Relaxed structures: LiTlPb2O6

In LiTlPb2O6, one Pb atom in 8 (site 2 of 2) was replaced by Sc or In. All runs used one cell of 40 atoms, in which the atoms and the lattice relaxed.

LiTlPb2O6 (R3), relaxed in r2SCAN:
{"group": "R3", "cell": {"a": 5.587, "c": 14.645}, "sites": [["Li", "3a", 0, 0, 0.0013], ["O", "9b", 0.0036, 0.3015, 0.3899], ["O", "9b", 0.0161, 0.7171, 0.8905], ["Pb", "3a", 0, 0, 0.2894], ["Pb", "3a", 0, 0, 0.7831], ["Tl", "3a", 0, 0, 0.5067]]}

LiTlPb2O6 (R3), relaxed in PBEsol:
{"group": "R3", "cell": {"a": 5.59, "c": 14.641}, "sites": [["Li", "3a", 0, 0, 0.0004], ["O", "9b", 0.001, 0.3002, 0.3901], ["O", "9b", 0.0132, 0.7174, 0.8914], ["Pb", "3a", 0, 0, 0.2887], ["Pb", "3a", 0, 0, 0.7826], ["Tl", "3a", 0, 0, 0.5057]]}

Sc substituting for Pb (site 2 of 2) in LiTlPb2O6 (R3), 1 in 8, spin-polarized, relaxed in r2SCAN:
{"group": "R3", "cell": {"a": 11.132, "c": 14.609}, "sites": [["Li", "3a", 0, 0, 0.002], ["Li", "9b", 0.0062, 0.5041, 0.0025], ["O", "9b", 0.0002, 0.349, 0.3896], ["O", "9b", 0.0166, 0.8331, 0.7257], ["O", "9b", 0.0257, 0.6848, 0.2253], ["O", "9b", 0.0261, 0.1781, 0.2223], ["O", "9b", 0.1505, 0.0084, 0.8916], ["O", "9b", 0.1527, 0.1426, 0.3858], ["O", "9b", 0.1615, 0.4793, 0.2225], ["O", "9b", 0.1655, 0.6833, 0.723], ["Pb", "3a", 0, 0, 0.784], ["Pb", "9b", 0.0018, 0.5013, 0.2906], ["Pb", "9b", 0.0031, 0.501, 0.7847], ["Sc", "3a", 0, 0, 0.2858], ["Tl", "3a", 0, 0, 0.4968], ["Tl", "9b", 0.1664, 0.3355, 0.8426]]}

Sc substituting for Pb (site 2 of 2) in LiTlPb2O6 (R3), 1 in 8, spin-polarized, relaxed in PBEsol:
{"group": "R3", "cell": {"a": 11.131, "c": 14.594}, "sites": [["Li", "3a", 0, 0, 0.0022], ["Li", "9b", 0.0075, 0.5055, 0.001], ["O", "9b", 0.0016, 0.3498, 0.3901], ["O", "9b", 0.0162, 0.8318, 0.7261], ["O", "9b", 0.0255, 0.6859, 0.226], ["O", "9b", 0.0269, 0.1782, 0.2227], ["O", "9b", 0.1484, 0.0056, 0.8929], ["O", "9b", 0.1522, 0.143, 0.3851], ["O", "9b", 0.1628, 0.4783, 0.2239], ["O", "9b", 0.1671, 0.6844, 0.7231], ["Pb", "3a", 0, 0, 0.784], ["Pb", "9b", 0.0018, 0.5009, 0.2897], ["Pb", "9b", 0.0021, 0.501, 0.7838], ["Sc", "3a", 0, 0, 0.2869], ["Tl", "3a", 0, 0, 0.4968], ["Tl", "9b", 0.1667, 0.3369, 0.8414]]}

In substituting for Pb (site 2 of 2) in LiTlPb2O6 (R3), 1 in 8, spin-polarized, relaxed in r2SCAN:
{"group": "R3", "cell": {"a": 11.156, "c": 14.621}, "sites": [["In", "3a", 0, 0, 0.2844], ["Li", "3a", 0, 0, 0.0009], ["Li", "9b", 0.0043, 0.5019, 0.0019], ["O", "9b", 0, 0.3496, 0.3893], ["O", "9b", 0.017, 0.8336, 0.7251], ["O", "9b", 0.0252, 0.6848, 0.2254], ["O", "9b", 0.0263, 0.185, 0.2236], ["O", "9b", 0.1503, 0.0093, 0.8912], ["O", "9b", 0.1526, 0.1457, 0.388], ["O", "9b", 0.1617, 0.4795, 0.2226], ["O", "9b", 0.166, 0.6835, 0.7236], ["Pb", "3a", 0, 0, 0.7834], ["Pb", "9b", 0.0014, 0.5013, 0.2902], ["Pb", "9b", 0.0029, 0.5007, 0.784], ["Tl", "3a", 0, 0, 0.4974], ["Tl", "9b", 0.166, 0.3338, 0.8419]]}

In substituting for Pb (site 2 of 2) in LiTlPb2O6 (R3), 1 in 8, spin-polarized, relaxed in PBEsol:
{"group": "R3", "cell": {"a": 11.159, "c": 14.613}, "sites": [["In", "3a", 0, 0, 0.2846], ["Li", "3a", 0, 0, 0.0007], ["Li", "9b", 0.0049, 0.5028, 0.0008], ["O", "9b", 0.0013, 0.3503, 0.3897], ["O", "9b", 0.0165, 0.8324, 0.7254], ["O", "9b", 0.0251, 0.6861, 0.2261], ["O", "9b", 0.0269, 0.1859, 0.2242], ["O", "9b", 0.1483, 0.007, 0.8923], ["O", "9b", 0.152, 0.1468, 0.3879], ["O", "9b", 0.1629, 0.4786, 0.224], ["O", "9b", 0.1674, 0.6844, 0.7236], ["Pb", "3a", 0, 0, 0.7833], ["Pb", "9b", 0.0014, 0.501, 0.2892], ["Pb", "9b", 0.0022, 0.5008, 0.7832], ["Tl", "3a", 0, 0, 0.4973], ["Tl", "9b", 0.1661, 0.3346, 0.8406]]}
